Relaxed structures from a DFT study of Ni on Ga's site in Ga2O3 (R-3c)

They can include metastable forms and reference structures, such as a clean host or a free molecule. Learned potentials proposed many of the starting structures, and made any amorphous part.

A periodic cell (Ga31NiO48, charge -1, atomic moments summing to 2 μB), relaxed in r2SCAN:
80
Lattice="-4.9855 -8.6352 0 -9.971 0 0 -4.9855 -2.8784 -8.9624" pbc="T T T"
Ga -14.954 -8.636 -8.669
Ga -9.957 -8.648 -8.655
Ga -12.477 -4.321 -8.654
Ga -7.472 -4.303 -8.654
O -8.941 -10.038 -7.87
O -14.188 -4.508 -7.87
O -6.778 -2.726 -7.87
O -13.99 -10.067 -7.843
O -16.676 -8.753 -7.842
O -11.7 -8.754 -7.846
O -14.196 -7.085 -7.842
O -9.208 -7.061 -7.841
O -11.479 -5.765 -7.842
O -6.506 -5.759 -7.847
O -9.219 -4.444 -7.841
O -11.699 -2.756 -7.846
Ga -12.467 -7.203 -7.015
Ga -7.467 -7.201 -7.014
Ga -9.97 -2.87 -7.014
Ni -4.983 -2.88 -6.991
Ga -17.484 -10.092 -6.442
Ga -12.431 -10.099 -6.443
Ga -9.968 -5.759 -6.433
Ga -14.95 -5.72 -6.442
O -15.723 -10.205 -5.604
O -10.738 -10.174 -5.567
O -13.213 -8.52 -5.604
O -8.23 -8.503 -5.598
O -15.927 -7.187 -5.603
O -10.948 -7.191 -5.598
O -13.213 -5.895 -5.599
O -8.236 -5.891 -5.599
O -10.721 -4.196 -5.599
O -5.761 -4.217 -5.568
O -13.408 -2.885 -5.565
O -8.463 -2.88 -5.598
Ga -14.954 -8.637 -4.791
Ga -9.97 -8.633 -4.774
Ga -12.458 -4.321 -4.774
Ga -7.479 -4.321 -4.774
Ga -12.464 -7.2 -4.19
Ga -7.471 -7.199 -4.19
Ga -9.97 -2.874 -4.19
Ga -4.982 -2.879 -4.243
O -6.494 -8.637 -3.365
O -14.198 -7.325 -3.364
O -9.213 -7.321 -3.365
O -11.702 -5.628 -3.364
O -8.991 -4.321 -3.366
O -4.004 -4.314 -3.359
O -6.714 -3.01 -3.359
O -9.212 -1.309 -3.364
O -4.231 -1.312 -3.358
O -11.488 -8.627 -3.347
O -6.725 -5.637 -3.348
O -11.693 -3.006 -3.348
Ga -9.968 -5.758 -2.533
Ga -4.978 -5.753 -2.535
Ga -7.473 -1.448 -2.534
Ga -2.497 -1.438 -2.535
Ga -14.954 -8.637 -1.94
Ga -9.979 -8.64 -1.949
Ga -12.46 -4.31 -1.949
Ga -7.468 -4.327 -1.949
O -13.214 -8.773 -1.129
O -8.245 -8.765 -1.14
O -10.734 -7.068 -1.125
O -5.737 -7.065 -1.13
O -8.454 -5.767 -1.124
O -13.433 -5.749 -1.138
O -5.736 -4.451 -1.117
O -10.719 -4.444 -1.125
O -8.229 -2.765 -1.139
O -3.249 -2.749 -1.117
O -10.956 -1.441 -1.128
O -5.966 -1.443 -1.115
Ga -12.473 -7.194 -0.288
Ga -7.473 -7.211 -0.29
Ga -9.961 -2.872 -0.288
Ga -4.983 -2.88 -0.296

A periodic cell (Ga31NiO48, charge +1), relaxed in r2SCAN:
80
Lattice="-4.9855 -8.6352 0 -9.971 0 0 -4.9855 -2.8784 -8.9624" pbc="T T T"
Ga -9.976 -8.661 -8.653
Ga -14.953 -8.643 -8.674
Ga -12.473 -4.308 -8.651
Ga -7.452 -4.324 -8.652
O -13.951 -10.094 -7.853
O -16.71 -8.781 -7.854
O -14.196 -7.05 -7.853
O -9.047 -10.149 -7.782
O -11.711 -8.775 -7.843
O -9.219 -7.085 -7.838
O -11.486 -5.752 -7.838
O -6.485 -5.77 -7.841
O -9.195 -4.453 -7.837
O -14.225 -4.371 -7.78
O -6.629 -2.772 -7.784
O -11.704 -2.745 -7.841
Ga -12.456 -7.201 -7.017
Ga -7.479 -7.202 -7.016
Ga -9.965 -2.891 -7.017
Ni -4.984 -2.886 -6.847
Ga -17.442 -10.078 -6.44
Ga -12.467 -10.08 -6.441
Ga -14.951 -5.773 -6.439
Ga -9.966 -5.765 -6.428
O -15.714 -10.212 -5.609
O -10.702 -10.244 -5.624
O -13.215 -8.519 -5.606
O -8.225 -8.518 -5.605
O -15.93 -7.2 -5.605
O -10.944 -7.209 -5.601
O -13.22 -5.899 -5.605
O -8.225 -5.888 -5.601
O -10.732 -4.198 -5.602
O -5.717 -4.161 -5.619
O -13.485 -2.885 -5.619
O -8.455 -2.879 -5.604
Ga -14.953 -8.644 -4.773
Ga -9.94 -8.623 -4.768
Ga -12.457 -4.355 -4.768
Ga -7.502 -4.31 -4.768
Ga -12.458 -7.217 -4.185
Ga -7.461 -7.198 -4.185
Ga -9.979 -2.877 -4.186
Ga -4.984 -2.885 -4.108
O -11.463 -8.664 -3.388
O -6.493 -8.64 -3.356
O -14.192 -7.334 -3.357
O -9.196 -7.331 -3.353
O -11.712 -5.644 -3.354
O -6.709 -5.611 -3.385
O -8.993 -4.312 -3.355
O -4.004 -4.338 -3.361
O -11.726 -3.018 -3.386
O -6.729 -3.004 -3.359
O -9.215 -1.316 -3.356
O -4.212 -1.312 -3.359
Ga -9.967 -5.764 -2.542
Ga -4.988 -5.775 -2.526
Ga -2.476 -1.451 -2.525
Ga -7.48 -1.434 -2.524
Ga -14.953 -8.643 -1.941
Ga -9.95 -8.648 -1.936
Ga -12.471 -4.338 -1.935
Ga -7.479 -4.308 -1.936
O -13.214 -8.771 -1.12
O -8.207 -8.772 -1.091
O -10.713 -7.081 -1.125
O -5.742 -7.074 -1.121
O -13.45 -5.785 -1.091
O -8.458 -5.75 -1.125
O -10.732 -4.465 -1.125
O -5.741 -4.455 -1.124
O -3.244 -2.763 -1.122
O -8.243 -2.738 -1.092
O -10.947 -1.451 -1.119
O -5.96 -1.443 -1.12
Ga -12.443 -7.22 -0.311
Ga -7.471 -7.178 -0.315
Ga -9.99 -2.896 -0.312
Ga -4.981 -2.886 -0.292

A periodic cell (Ga31NiO48, charge +3), relaxed in r2SCAN:
80
Lattice="-4.9855 -8.6352 0 -9.971 0 0 -4.9855 -2.8784 -8.9624" pbc="T T T"
Ga -14.936 -8.623 -8.678
Ga -10.002 -8.629 -8.659
Ga -12.307 -4.264 -8.746
Ga -7.448 -4.29 -8.656
O -13.962 -10.066 -7.861
O -16.715 -8.702 -7.923
O -9.206 -7.06 -7.857
O -11.631 -2.662 -7.95
O -11.733 -8.741 -7.84
O -14.213 -6.965 -7.848
O -11.475 -5.726 -7.849
O -6.391 -5.671 -7.808
O -9.184 -4.442 -7.848
O -6.682 -2.713 -7.752
O -9.104 -10.084 -7.739
O -13.812 -4.05 -7.294
Ga -12.466 -7.168 -7.025
Ga -7.477 -7.147 -7.03
Ga -9.953 -2.882 -7.029
Ni -5.107 -2.75 -6.803
Ga -17.381 -9.979 -6.601
Ga -12.533 -10.037 -6.434
Ga -9.974 -5.768 -6.44
Ga -14.987 -5.804 -6.328
O -13.385 -3.254 -6.128
O -15.758 -10.217 -5.636
O -10.76 -10.227 -5.559
O -13.262 -8.507 -5.603
O -8.226 -8.548 -5.632
O -15.968 -7.225 -5.595
O -10.959 -7.208 -5.608
O -13.243 -5.931 -5.578
O -8.234 -5.899 -5.615
O -10.753 -4.205 -5.621
O -5.744 -4.107 -5.584
O -8.487 -2.87 -5.602
Ga -14.987 -8.666 -4.754
Ga -9.933 -8.607 -4.789
Ga -7.562 -4.323 -4.764
Ga -12.405 -4.468 -4.699
Ga -12.484 -7.267 -4.187
Ga -7.467 -7.209 -4.18
Ga -10.001 -2.885 -4.205
Ga -5.126 -2.908 -3.969
O -11.468 -8.687 -3.391
O -9.198 -7.359 -3.37
O -6.729 -5.604 -3.396
O -9.03 -4.318 -3.351
O -4.023 -4.327 -3.41
O -11.755 -3.036 -3.421
O -4.2 -1.369 -3.434
O -9.26 -1.323 -3.351
O -6.509 -8.653 -3.345
O -14.214 -7.343 -3.344
O -11.737 -5.691 -3.336
O -6.839 -3.007 -3.321
Ga -9.971 -5.787 -2.564
Ga -5.019 -5.783 -2.531
Ga -2.484 -1.463 -2.538
Ga -7.535 -1.408 -2.539
Ga -9.936 -8.644 -1.956
Ga -14.977 -8.624 -1.936
Ga -12.495 -4.343 -1.942
Ga -7.499 -4.291 -1.912
O -10.684 -7.071 -1.167
O -10.761 -4.493 -1.154
O -5.923 -1.465 -1.177
O -13.223 -8.762 -1.098
O -8.197 -8.772 -1.108
O -5.759 -7.063 -1.108
O -13.479 -5.773 -1.113
O -8.474 -5.722 -1.122
O -5.741 -4.433 -1.144
O -3.212 -2.757 -1.128
O -10.911 -1.437 -1.06
O -8.264 -2.691 -1.029
Ga -12.409 -7.174 -0.419
Ga -10.031 -2.978 -0.395
Ga -7.49 -7.151 -0.323
Ga -4.943 -2.892 -0.298

A periodic cell (Ga31NiO48, charge +3, atomic moments summing to 3.6 μB), relaxed in r2SCAN:
80
Lattice="-4.9855 -8.6352 0 -9.971 0 0 -4.9855 -2.8784 -8.9624" pbc="T T T"
Ga -14.96 -8.637 -8.668
Ga -10.02 -8.624 -8.693
Ga -7.49 -4.37 -8.708
Ga -12.41 -4.294 -8.711
O -13.958 -10.067 -7.858
O -16.718 -8.797 -7.854
O -9.228 -7.083 -7.855
O -14.214 -7.017 -7.868
O -6.458 -5.76 -7.858
O -11.485 -5.738 -7.856
O -9.208 -4.458 -7.859
O -11.735 -8.767 -7.841
O -6.693 -2.81 -7.81
O -11.714 -2.725 -7.841
O -9.123 -10.148 -7.744
O -14.164 -4.277 -7.707
Ga -12.461 -7.16 -7.03
Ga -7.494 -7.207 -7.033
Ga -9.948 -2.89 -7.034
Ni -4.994 -2.874 -6.855
Ga -17.376 -10.104 -6.397
Ga -12.478 -9.981 -6.43
Ga -14.995 -5.813 -6.424
Ga -9.964 -5.757 -6.432
O -8.245 -8.544 -5.653
O -8.381 -2.878 -5.689
O -15.652 -10.221 -5.595
O -10.732 -10.233 -5.602
O -13.236 -8.457 -5.604
O -15.958 -7.23 -5.608
O -10.959 -7.194 -5.613
O -8.214 -5.892 -5.624
O -13.242 -5.847 -5.647
O -10.702 -4.178 -5.603
O -5.697 -4.161 -5.63
O -13.406 -2.843 -5.521
Ga -14.952 -8.636 -4.755
Ga -9.954 -8.613 -4.783
Ga -12.438 -4.336 -4.761
Ga -7.489 -4.315 -4.771
Ga -12.462 -7.206 -4.186
Ga -7.462 -7.191 -4.187
Ga -9.99 -2.875 -4.174
Ga -4.958 -2.874 -4.11
O -11.483 -8.649 -3.38
O -6.491 -8.646 -3.355
O -9.199 -7.331 -3.387
O -11.719 -5.637 -3.371
O -6.707 -5.618 -3.391
O -8.981 -4.297 -3.377
O -6.719 -3.017 -3.37
O -9.202 -1.313 -3.36
O -4.229 -1.291 -3.357
O -14.203 -7.326 -3.346
O -3.998 -4.333 -3.349
O -11.703 -3.01 -3.34
Ga -9.965 -5.766 -2.57
Ga -7.47 -1.446 -2.559
Ga -2.493 -1.442 -2.55
Ga -4.989 -5.76 -2.544
Ga -9.949 -8.655 -1.958
Ga -12.494 -4.346 -1.951
Ga -7.483 -4.293 -1.951
Ga -14.958 -8.634 -1.943
O -8.21 -8.779 -1.11
O -13.234 -8.733 -1.069
O -10.683 -7.084 -1.144
O -5.775 -7.107 -1.066
O -13.47 -5.797 -1.083
O -8.477 -5.721 -1.146
O -10.759 -4.506 -1.143
O -5.749 -4.463 -1.135
O -3.242 -2.759 -1.132
O -8.253 -2.717 -1.09
O -10.901 -1.439 -1.06
O -5.974 -1.446 -1.14
Ga -10.006 -2.978 -0.379
Ga -12.382 -7.18 -0.341
Ga -7.546 -7.158 -0.339
Ga -4.985 -2.893 -0.305

A periodic cell (Ga31NiO48, charge +3, atomic moments summing to 1.8 μB), relaxed in r2SCAN:
80
Lattice="-4.9855 -8.6352 0 -9.971 0 0 -4.9855 -2.8784 -8.9624" pbc="T T T"
Ga -14.952 -8.634 -8.674
Ga -9.988 -8.647 -8.661
Ga -12.47 -4.3 -8.653
Ga -7.456 -4.333 -8.662
O -13.944 -10.085 -7.857
O -16.715 -8.781 -7.862
O -11.718 -8.771 -7.85
O -14.2 -7.039 -7.858
O -11.707 -2.731 -7.85
O -9.073 -10.158 -7.777
O -9.221 -7.079 -7.845
O -6.483 -5.766 -7.848
O -11.484 -5.744 -7.841
O -14.224 -4.352 -7.778
O -9.197 -4.449 -7.846
O -6.61 -2.786 -7.779
Ga -12.461 -7.191 -7.025
Ga -7.479 -7.196 -7.028
Ga -9.963 -2.882 -7.034
Ni -4.982 -2.885 -6.85
Ga -17.429 -10.081 -6.44
Ga -12.469 -10.05 -6.439
Ga -14.957 -5.771 -6.441
Ga -9.971 -5.762 -6.427
O -15.702 -10.209 -5.613
O -10.71 -10.244 -5.626
O -13.219 -8.502 -5.609
O -8.227 -8.521 -5.622
O -15.939 -7.2 -5.615
O -10.948 -7.207 -5.609
O -13.225 -5.889 -5.612
O -8.226 -5.882 -5.611
O -10.732 -4.186 -5.611
O -5.713 -4.155 -5.623
O -13.487 -2.876 -5.628
O -8.445 -2.874 -5.63
Ga -14.953 -8.632 -4.781
Ga -9.943 -8.621 -4.781
Ga -12.462 -4.35 -4.778
Ga -7.498 -4.306 -4.775
Ga -12.458 -7.21 -4.19
Ga -7.462 -7.189 -4.191
Ga -9.985 -2.876 -4.188
Ga -4.986 -2.88 -4.108
O -11.466 -8.659 -3.389
O -6.493 -8.634 -3.362
O -14.195 -7.329 -3.359
O -9.198 -7.328 -3.368
O -11.713 -5.639 -3.36
O -6.707 -5.607 -3.39
O -8.992 -4.302 -3.367
O -4.001 -4.33 -3.36
O -11.732 -3.011 -3.394
O -6.733 -3.002 -3.363
O -9.213 -1.312 -3.365
O -4.214 -1.304 -3.364
Ga -9.966 -5.756 -2.556
Ga -4.987 -5.767 -2.535
Ga -7.479 -1.432 -2.53
Ga -2.479 -1.443 -2.536
Ga -14.961 -8.636 -1.945
Ga -9.946 -8.646 -1.944
Ga -12.476 -4.336 -1.94
Ga -7.485 -4.295 -1.942
O -13.225 -8.753 -1.114
O -8.204 -8.768 -1.09
O -10.7 -7.076 -1.134
O -5.751 -7.075 -1.11
O -13.461 -5.782 -1.089
O -8.466 -5.735 -1.137
O -10.739 -4.465 -1.134
O -5.745 -4.45 -1.128
O -3.244 -2.758 -1.125
O -8.246 -2.723 -1.091
O -10.944 -1.446 -1.123
O -5.965 -1.433 -1.123
Ga -12.422 -7.201 -0.332
Ga -7.492 -7.159 -0.327
Ga -9.993 -2.902 -0.322
Ga -4.985 -2.877 -0.303

A periodic cell (Ga31NiO48, charge -3), relaxed in r2SCAN:
80
Lattice="-4.9855 -8.6352 0 -9.971 0 0 -4.9855 -2.8784 -8.9624" pbc="T T T"
Ga -14.961 -8.645 -8.657
Ga -9.975 -8.608 -8.667
Ga -12.456 -4.329 -8.673
Ga -7.48 -4.306 -8.659
O -8.917 -9.924 -7.869
O -11.705 -8.74 -7.851
O -14.13 -4.642 -7.869
O -6.841 -2.704 -7.9
O -14.008 -10.064 -7.837
O -16.668 -8.744 -7.834
O -14.208 -7.123 -7.827
O -9.201 -7.036 -7.842
O -11.477 -5.778 -7.846
O -6.511 -5.757 -7.847
O -9.235 -4.435 -7.841
O -11.708 -2.755 -7.849
Ni -4.933 -2.921 -7.737
Ga -12.485 -7.206 -7.007
Ga -7.462 -7.202 -7.007
Ga -9.978 -2.855 -7.008
Ga -17.531 -10.11 -6.431
Ga -12.375 -10.122 -6.442
Ga -9.972 -5.755 -6.435
Ga -14.957 -5.679 -6.423
O -15.736 -10.202 -5.599
O -13.209 -8.534 -5.596
O -8.227 -8.492 -5.584
O -15.924 -7.181 -5.592
O -10.952 -7.18 -5.595
O -13.214 -5.906 -5.583
O -8.246 -5.893 -5.596
O -10.719 -4.196 -5.598
O -8.469 -2.873 -5.592
O -10.762 -10.121 -5.515
O -5.796 -4.264 -5.52
O -13.349 -2.882 -5.512
Ga -14.953 -8.639 -4.783
Ga -9.975 -8.622 -4.767
Ga -12.454 -4.323 -4.769
Ga -7.488 -4.324 -4.769
Ga -4.987 -2.877 -4.406
Ga -12.474 -7.2 -4.187
Ga -7.471 -7.205 -4.184
Ga -9.969 -2.867 -4.19
O -6.49 -8.64 -3.356
O -14.203 -7.329 -3.355
O -9.214 -7.313 -3.36
O -11.704 -5.629 -3.364
O -9.001 -4.322 -3.367
O -4.01 -4.302 -3.37
O -6.707 -3.012 -3.366
O -9.218 -1.303 -3.356
O -4.244 -1.32 -3.364
O -11.495 -8.605 -3.327
O -6.742 -5.651 -3.325
O -11.676 -3.012 -3.326
Ga -4.977 -5.739 -2.558
Ga -7.466 -1.454 -2.56
Ga -2.513 -1.442 -2.554
Ga -9.974 -5.756 -2.527
Ga -9.982 -8.644 -1.96
Ga -12.47 -4.299 -1.961
Ga -7.465 -4.323 -1.963
Ga -14.958 -8.638 -1.873
O -8.253 -8.763 -1.159
O -13.436 -5.734 -1.159
O -8.229 -2.773 -1.165
O -13.18 -8.767 -1.142
O -10.735 -7.069 -1.122
O -5.756 -7.03 -1.143
O -8.461 -5.755 -1.123
O -10.73 -4.455 -1.125
O -5.734 -4.437 -1.123
O -3.255 -2.746 -1.116
O -10.967 -1.479 -1.138
O -5.963 -1.446 -1.116
Ga -12.478 -7.17 -0.282
Ga -7.495 -7.202 -0.293
Ga -9.951 -2.906 -0.287
Ga -4.982 -2.873 -0.298

A periodic cell (Ga31NiO48, charge -3, atomic moments summing to 1.9 μB), relaxed in r2SCAN:
80
Lattice="-4.9855 -8.6352 0 -9.971 0 0 -4.9855 -2.8784 -8.9624" pbc="T T T"
Ga -14.955 -8.635 -8.67
Ga -9.958 -8.647 -8.656
Ga -12.475 -4.32 -8.654
Ga -7.473 -4.306 -8.656
O -8.941 -10.04 -7.873
O -14.187 -4.507 -7.868
O -6.784 -2.726 -7.873
O -13.993 -10.068 -7.846
O -16.675 -8.752 -7.842
O -11.698 -8.756 -7.843
O -14.197 -7.083 -7.841
O -9.208 -7.062 -7.839
O -11.481 -5.767 -7.844
O -6.506 -5.759 -7.847
O -9.219 -4.443 -7.839
O -11.702 -2.756 -7.843
Ga -12.467 -7.204 -7.014
Ga -7.466 -7.201 -7.013
Ga -9.971 -2.868 -7.014
Ni -4.99 -2.88 -7.005
Ga -17.486 -10.094 -6.442
Ga -12.43 -10.098 -6.443
Ga -9.968 -5.759 -6.432
Ga -14.95 -5.72 -6.441
O -15.724 -10.206 -5.605
O -10.736 -10.174 -5.571
O -13.213 -8.521 -5.606
O -8.231 -8.506 -5.601
O -15.925 -7.185 -5.6
O -10.947 -7.19 -5.595
O -13.213 -5.893 -5.601
O -8.235 -5.891 -5.6
O -10.722 -4.196 -5.599
O -5.763 -4.219 -5.567
O -13.402 -2.883 -5.557
O -8.46 -2.877 -5.597
Ga -14.954 -8.638 -4.792
Ga -9.968 -8.632 -4.774
Ga -12.456 -4.323 -4.772
Ga -7.481 -4.322 -4.772
Ga -4.984 -2.879 -4.252
Ga -12.465 -7.2 -4.188
Ga -7.471 -7.2 -4.188
Ga -9.97 -2.873 -4.188
O -11.49 -8.63 -3.35
O -6.496 -8.64 -3.368
O -14.198 -7.323 -3.363
O -9.212 -7.321 -3.364
O -11.705 -5.627 -3.364
O -8.992 -4.321 -3.369
O -4.005 -4.313 -3.363
O -6.712 -3.01 -3.359
O -9.212 -1.308 -3.363
O -4.235 -1.314 -3.359
O -6.725 -5.638 -3.345
O -11.693 -3.006 -3.346
Ga -9.968 -5.758 -2.534
Ga -4.976 -5.751 -2.536
Ga -7.473 -1.45 -2.535
Ga -2.5 -1.438 -2.537
Ga -14.954 -8.638 -1.941
Ga -9.98 -8.64 -1.948
Ga -12.459 -4.308 -1.948
Ga -7.467 -4.328 -1.948
O -13.214 -8.773 -1.127
O -8.244 -8.765 -1.14
O -10.735 -7.068 -1.125
O -5.735 -7.066 -1.127
O -8.451 -5.765 -1.119
O -13.431 -5.747 -1.136
O -5.733 -4.451 -1.117
O -10.717 -4.443 -1.124
O -8.229 -2.766 -1.139
O -3.249 -2.749 -1.117
O -10.953 -1.439 -1.123
O -5.965 -1.442 -1.111
Ga -12.473 -7.194 -0.291
Ga -7.472 -7.211 -0.292
Ga -9.959 -2.871 -0.289
Ga -4.983 -2.881 -0.296

A periodic cell (Ga31NiO48, charge -2, atomic moments summing to 1 μB), relaxed in r2SCAN:
80
Lattice="-4.9855 -8.6352 0 -9.971 0 0 -4.9855 -2.8784 -8.9624" pbc="T T T"
Ga -14.946 -8.63 -8.662
Ga -9.963 -8.62 -8.67
Ga -12.451 -4.323 -8.67
Ga -7.505 -4.335 -8.672
O -8.85 -9.923 -7.874
O -14.157 -4.576 -7.893
O -6.923 -2.751 -7.866
O -14.012 -10.053 -7.839
O -11.695 -8.766 -7.843
O -16.638 -8.734 -7.836
O -14.192 -7.096 -7.843
O -9.2 -7.05 -7.845
O -11.483 -5.782 -7.844
O -6.511 -5.758 -7.848
O -9.245 -4.45 -7.847
O -11.696 -2.758 -7.846
Ni -4.998 -2.842 -7.67
Ga -12.481 -7.216 -7.01
Ga -7.455 -7.207 -7.009
Ga -9.969 -2.858 -7.01
Ga -17.51 -10.113 -6.428
Ga -12.4 -10.124 -6.424
Ga -9.974 -5.759 -6.438
Ga -14.957 -5.66 -6.433
O -15.726 -10.205 -5.599
O -13.212 -8.528 -5.598
O -8.221 -8.497 -5.588
O -15.92 -7.175 -5.597
O -10.951 -7.185 -5.599
O -13.213 -5.9 -5.6
O -8.246 -5.896 -5.601
O -10.719 -4.196 -5.599
O -8.476 -2.881 -5.585
O -10.762 -10.128 -5.528
O -5.792 -4.259 -5.51
O -13.351 -2.878 -5.509
Ga -14.954 -8.635 -4.788
Ga -9.971 -8.623 -4.769
Ga -12.453 -4.323 -4.768
Ga -7.49 -4.328 -4.765
Ga -4.985 -2.878 -4.4
Ga -12.473 -7.197 -4.194
Ga -7.47 -7.204 -4.19
Ga -9.968 -2.869 -4.188
O -6.492 -8.638 -3.36
O -14.202 -7.328 -3.359
O -9.216 -7.313 -3.369
O -11.696 -5.63 -3.369
O -8.998 -4.326 -3.367
O -4.002 -4.307 -3.369
O -6.71 -3.014 -3.363
O -9.217 -1.302 -3.358
O -4.246 -1.312 -3.366
O -11.498 -8.605 -3.323
O -6.742 -5.656 -3.319
O -11.672 -3.008 -3.319
Ga -4.973 -5.742 -2.557
Ga -7.47 -1.456 -2.557
Ga -2.517 -1.439 -2.559
Ga -9.967 -5.758 -2.526
Ga -9.985 -8.646 -1.964
Ga -12.467 -4.303 -1.966
Ga -7.461 -4.325 -1.962
Ga -14.96 -8.638 -1.897
O -8.259 -8.772 -1.163
O -13.429 -5.743 -1.161
O -8.226 -2.771 -1.16
O -13.199 -8.764 -1.127
O -10.724 -7.065 -1.123
O -5.753 -7.05 -1.128
O -8.451 -5.763 -1.125
O -5.733 -4.451 -1.114
O -10.724 -4.447 -1.13
O -3.263 -2.751 -1.122
O -10.972 -1.458 -1.129
O -5.97 -1.446 -1.114
Ga -12.453 -7.169 -0.284
Ga -7.502 -7.221 -0.286
Ga -9.954 -2.889 -0.291
Ga -4.992 -2.882 -0.299

A periodic cell (Ga31NiO48, atomic moments summing to 1 μB), relaxed in r2SCAN:
80
Lattice="-4.9855 -8.6352 0 -9.971 0 0 -4.9855 -2.8784 -8.9624" pbc="T T T"
Ga -9.975 -8.661 -8.653
Ga -14.963 -8.628 -8.676
Ga -12.477 -4.307 -8.656
Ga -7.477 -4.301 -8.655
O -13.998 -10.064 -7.853
O -11.714 -8.755 -7.85
O -14.2 -7.043 -7.854
O -6.765 -2.73 -7.861
O -9.013 -10.122 -7.814
O -16.706 -8.772 -7.848
O -9.219 -7.077 -7.841
O -11.491 -5.751 -7.843
O -6.499 -5.756 -7.849
O -14.215 -4.395 -7.817
O -9.221 -4.448 -7.843
O -11.706 -2.748 -7.84
Ga -12.462 -7.196 -7.018
Ga -7.476 -7.198 -7.021
Ga -9.97 -2.876 -7.016
Ni -4.987 -2.878 -6.908
Ga -12.457 -10.092 -6.468
Ga -17.46 -10.095 -6.421
Ga -9.966 -5.758 -6.434
Ga -14.946 -5.746 -6.445
O -15.712 -10.207 -5.602
O -10.7 -10.225 -5.642
O -13.21 -8.52 -5.614
O -8.226 -8.507 -5.608
O -15.924 -7.188 -5.612
O -10.943 -7.201 -5.605
O -13.214 -5.892 -5.603
O -8.224 -5.882 -5.608
O -10.716 -4.196 -5.595
O -5.726 -4.16 -5.634
O -8.457 -2.874 -5.603
O -13.401 -2.879 -5.535
Ga -14.949 -8.637 -4.787
Ga -9.952 -8.632 -4.785
Ga -12.445 -4.335 -4.762
Ga -7.484 -4.305 -4.781
Ga -12.459 -7.207 -4.194
Ga -7.467 -7.193 -4.194
Ga -9.97 -2.872 -4.184
Ga -4.954 -2.886 -4.172
O -11.472 -8.653 -3.388
O -6.492 -8.634 -3.369
O -14.192 -7.329 -3.364
O -9.206 -7.32 -3.37
O -11.705 -5.638 -3.356
O -6.71 -5.614 -3.386
O -8.985 -4.312 -3.357
O -6.709 -3.005 -3.373
O -9.209 -1.308 -3.36
O -4.224 -1.305 -3.367
O -4.002 -4.336 -3.349
O -11.693 -3.015 -3.341
Ga -9.964 -5.759 -2.538
Ga -4.986 -5.767 -2.527
Ga -7.473 -1.441 -2.534
Ga -2.485 -1.441 -2.534
Ga -9.97 -8.64 -1.953
Ga -14.954 -8.636 -1.945
Ga -12.468 -4.325 -1.934
Ga -7.477 -4.316 -1.944
O -13.213 -8.768 -1.129
O -8.24 -8.77 -1.137
O -10.729 -7.074 -1.132
O -5.742 -7.066 -1.132
O -13.446 -5.772 -1.1
O -8.455 -5.76 -1.127
O -10.727 -4.454 -1.119
O -5.743 -4.45 -1.125
O -3.252 -2.755 -1.119
O -8.242 -2.744 -1.112
O -10.955 -1.434 -1.124
O -5.968 -1.442 -1.126
Ga -12.456 -7.213 -0.295
Ga -7.479 -7.208 -0.302
Ga -9.989 -2.869 -0.306
Ga -4.988 -2.882 -0.297

A periodic cell (Ga31NiO48, atomic moments summing to 2.9 μB), relaxed in r2SCAN:
80
Lattice="-4.9855 -8.6352 0 -9.971 0 0 -4.9855 -2.8784 -8.9624" pbc="T T T"
Ga -14.953 -8.635 -8.665
Ga -9.975 -8.637 -8.664
Ga -12.461 -4.314 -8.658
Ga -7.47 -4.317 -8.659
O -13.971 -10.074 -7.843
O -9.007 -10.084 -7.842
O -16.693 -8.769 -7.845
O -11.709 -8.76 -7.844
O -14.202 -7.06 -7.843
O -9.214 -7.066 -7.843
O -11.481 -5.758 -7.842
O -6.496 -5.762 -7.843
O -14.201 -4.431 -7.842
O -9.211 -4.447 -7.842
O -11.703 -2.745 -7.843
O -6.708 -2.749 -7.847
Ga -12.466 -7.196 -7.017
Ga -7.477 -7.202 -7.019
Ga -9.964 -2.877 -7.017
Ni -4.975 -2.875 -7.027
Ga -17.454 -10.091 -6.429
Ga -12.444 -10.081 -6.432
Ga -9.969 -5.759 -6.427
Ga -14.963 -5.742 -6.427
O -15.712 -10.208 -5.603
O -10.723 -10.205 -5.593
O -13.215 -8.512 -5.604
O -8.232 -8.514 -5.61
O -15.935 -7.197 -5.605
O -10.951 -7.196 -5.601
O -13.222 -5.888 -5.608
O -8.233 -5.892 -5.601
O -10.723 -4.191 -5.602
O -5.745 -4.191 -5.592
O -13.437 -2.884 -5.595
O -8.454 -2.878 -5.605
Ga -14.953 -8.637 -4.783
Ga -9.965 -8.635 -4.78
Ga -12.461 -4.325 -4.779
Ga -7.481 -4.318 -4.778
Ga -12.462 -7.201 -4.186
Ga -7.472 -7.198 -4.186
Ga -9.97 -2.877 -4.185
Ga -4.983 -2.882 -4.203
O -11.481 -8.638 -3.362
O -6.495 -8.639 -3.364
O -14.198 -7.326 -3.363
O -9.21 -7.326 -3.364
O -11.707 -5.631 -3.361
O -6.722 -5.628 -3.361
O -8.99 -4.316 -3.361
O -4.003 -4.32 -3.361
O -11.704 -3.01 -3.36
O -6.718 -3.009 -3.359
O -9.211 -1.309 -3.36
O -4.226 -1.312 -3.361
Ga -9.968 -5.758 -2.539
Ga -4.984 -5.758 -2.539
Ga -7.474 -1.443 -2.536
Ga -2.49 -1.442 -2.537
Ga -14.955 -8.636 -1.943
Ga -9.967 -8.64 -1.948
Ga -12.464 -4.319 -1.946
Ga -7.475 -4.317 -1.945
O -13.217 -8.764 -1.119
O -8.23 -8.767 -1.121
O -10.72 -7.07 -1.124
O -5.742 -7.067 -1.125
O -13.442 -5.762 -1.117
O -8.457 -5.755 -1.121
O -10.727 -4.452 -1.121
O -5.739 -4.45 -1.12
O -3.244 -2.751 -1.118
O -8.235 -2.748 -1.116
O -10.949 -1.441 -1.121
O -5.965 -1.438 -1.117
Ga -12.454 -7.197 -0.302
Ga -7.476 -7.196 -0.299
Ga -9.973 -2.881 -0.299
Ga -4.983 -2.879 -0.298
